Relaxed structures: CaVGe3

Films of CaVGe3 with (11-20) faces were cut to different thicknesses. Each has the bulk's composition, and bare surfaces. Indices refer to the conventional cell of the ordered crystal (P63/mmc). The in-plane lattice was held at the bulk's, and all atoms relaxed.

The (11-20) surface of CaVGe3 (P63/mmc), 6.1 Å film, relaxed in r2SCAN:
20
Lattice="5.6819 0 0 0 10.6545 0 0 0 18.6226" pbc="T T F"
Ge 4.261 0.998 6.423
Ge 1.42 9.657 6.423
Ge 4.261 3.399 7.246
Ge 1.42 7.256 7.246
Ca 1.42 1.899 7.864
Ca 4.261 8.756 7.864
V 0 5.327 7.983
V 2.841 5.327 7.983
Ge 4.261 0.94 8.9
Ge 1.42 9.714 8.9
Ge 1.42 4.387 9.723
Ge 4.261 6.268 9.723
V 0 0 10.64
V 2.841 0 10.64
Ca 4.261 3.428 10.759
Ca 1.42 7.226 10.759
Ge 1.42 1.928 11.377
Ge 4.261 8.726 11.377
Ge 1.42 4.329 12.2
Ge 4.261 6.325 12.2

The (11-20) surface of CaVGe3 (P63/mmc), 6.1 Å film, relaxed in PBEsol:
20
Lattice="5.588 0 0 0 10.6274 0 0 0 18.6226" pbc="T T F"
Ge 4.191 0.884 6.394
Ge 1.397 9.743 6.394
Ge 4.191 3.33 7.293
Ge 1.397 7.297 7.293
Ca 1.397 1.943 7.922
Ca 4.191 8.685 7.922
V 0 5.314 7.952
V 2.794 5.314 7.952
Ge 4.191 0.902 8.885
Ge 1.397 9.726 8.885
Ge 1.397 4.412 9.737
Ge 4.191 6.216 9.737
V 0 0 10.671
V 2.794 0 10.671
Ca 4.191 3.371 10.701
Ca 1.397 7.256 10.701
Ge 1.397 1.983 11.329
Ge 4.191 8.644 11.329
Ge 1.397 4.429 12.228
Ge 4.191 6.198 12.228

The (11-20) surface of CaVGe3 (P63/mmc), 9.2 Å film, spin-polarized, relaxed in r2SCAN:
30
Lattice="5.6819 0 0 0 10.6545 0 0 0 21.6905" pbc="T T F"
Ge 4.261 0.874 6.453
Ge 1.42 9.78 6.453
Ge 4.261 3.22 7.388
Ge 1.42 7.435 7.388
Ca 1.42 1.856 7.811
V 0 5.327 7.846
V 2.841 5.327 7.846
Ca 4.261 8.798 7.811
Ge 4.261 0.966 8.976
Ge 1.42 9.688 8.976
Ge 1.42 4.284 9.59
Ge 4.261 6.37 9.59
V 0 0 10.845
V 2.841 0 10.845
Ge 1.42 2.076 10.845
Ca 4.261 3.49 10.845
Ca 1.42 7.164 10.845
Ge 4.261 8.578 10.845
Ge 1.42 4.284 12.1
Ge 4.261 6.37 12.1
Ge 4.261 0.966 12.715
Ge 1.42 9.688 12.715
V 0 5.327 13.844
V 2.841 5.327 13.844
Ca 1.42 1.856 13.88
Ca 4.261 8.798 13.88
Ge 4.261 3.22 14.302
Ge 1.42 7.435 14.302
Ge 4.261 0.874 15.238
Ge 1.42 9.78 15.238

The (11-20) surface of CaVGe3 (P63/mmc), 9.2 Å film, spin-polarized, relaxed in PBEsol:
30
Lattice="5.588 0 0 0 10.6274 0 0 0 21.6905" pbc="T T F"
Ge 4.191 0.883 6.469
Ge 1.397 9.745 6.469
Ge 4.191 3.271 7.437
Ge 1.397 7.356 7.437
Ca 1.397 1.855 7.827
Ca 4.191 8.772 7.827
V 0 5.314 7.909
V 2.794 5.314 7.909
Ge 4.191 0.945 8.986
Ge 1.397 9.682 8.986
Ge 1.397 4.255 9.571
Ge 4.191 6.373 9.571
V 0 0 10.845
V 2.794 0 10.845
Ge 1.397 2.055 10.845
Ca 4.191 3.514 10.845
Ca 1.397 7.113 10.845
Ge 4.191 8.572 10.845
Ge 1.397 4.255 12.119
Ge 4.191 6.373 12.119
Ge 4.191 0.945 12.704
Ge 1.397 9.682 12.704
V 0 5.314 13.781
V 2.794 5.314 13.781
Ca 1.397 1.855 13.863
Ca 4.191 8.772 13.863
Ge 4.191 3.271 14.254
Ge 1.397 7.356 14.254
Ge 4.191 0.883 15.222
Ge 1.397 9.745 15.222

The (11-20) surface of CaVGe3 (P63/mmc), 12.3 Å film, relaxed in r2SCAN:
40
Lattice="5.6819 0 0 0 10.6545 0 0 0 24.7584" pbc="T T F"
Ge 4.261 0.93 6.422
Ge 1.42 9.724 6.422
Ge 4.261 3.331 7.385
Ge 1.42 7.323 7.385
Ca 1.42 1.867 7.826
Ca 4.261 8.787 7.826
V 0 5.327 7.971
V 2.841 5.327 7.971
Ge 4.261 0.942 8.926
Ge 1.42 9.713 8.926
Ge 1.42 4.265 9.638
Ge 4.261 6.39 9.638
V 0 0 10.78
V 2.841 0 10.78
Ca 4.261 3.568 10.756
Ca 1.42 7.087 10.756
Ge 1.42 2.066 10.926
Ge 4.261 8.589 10.926
Ge 1.42 4.237 12.207
Ge 4.261 6.417 12.207
Ge 4.261 1.09 12.551
Ge 1.42 9.564 12.551
Ge 4.261 3.261 13.832
Ge 1.42 7.393 13.832
Ca 1.42 1.76 14.002
V 0 5.327 13.978
V 2.841 5.327 13.978
Ca 4.261 8.895 14.002
Ge 4.261 1.063 15.12
Ge 1.42 9.592 15.12
Ge 1.42 4.386 15.832
Ge 4.261 6.269 15.832
V 0 0 16.788
V 2.841 0 16.788
Ca 4.261 3.46 16.933
Ca 1.42 7.194 16.933
Ge 1.42 1.996 17.373
Ge 4.261 8.658 17.373
Ge 1.42 4.397 18.336
Ge 4.261 6.257 18.336

The (11-20) surface of CaVGe3 (P63/mmc), 12.3 Å film, relaxed in PBEsol:
40
Lattice="5.588 0 0 0 10.6274 0 0 0 24.7584" pbc="T T F"
Ge 4.191 0.868 6.405
Ge 1.397 9.759 6.405
Ge 4.191 3.296 7.398
Ge 1.397 7.331 7.398
Ca 1.397 1.884 7.88
Ca 4.191 8.743 7.88
V 0 5.314 7.961
V 2.794 5.314 7.961
Ge 4.191 0.936 8.919
Ge 1.397 9.692 8.919
Ge 1.397 4.272 9.65
Ge 4.191 6.355 9.65
V 0 0 10.767
V 2.794 0 10.767
Ca 4.191 3.547 10.756
Ca 1.397 7.08 10.756
Ge 1.397 2.056 10.947
Ge 4.191 8.571 10.947
Ge 1.397 4.238 12.218
Ge 4.191 6.39 12.218
Ge 4.191 1.076 12.541
Ge 1.397 9.551 12.541
Ge 4.191 3.257 13.812
Ge 1.397 7.37 13.812
Ca 1.397 1.767 14.003
V 0 5.314 13.992
V 2.794 5.314 13.992
Ca 4.191 8.861 14.003
Ge 4.191 1.042 15.108
Ge 1.397 9.586 15.108
Ge 1.397 4.378 15.839
Ge 4.191 6.249 15.839
V 0 0 16.797
V 2.794 0 16.797
Ca 4.191 3.43 16.878
Ca 1.397 7.198 16.878
Ge 1.397 2.017 17.36
Ge 4.191 8.61 17.36
Ge 1.397 4.446 18.353
Ge 4.191 6.182 18.353
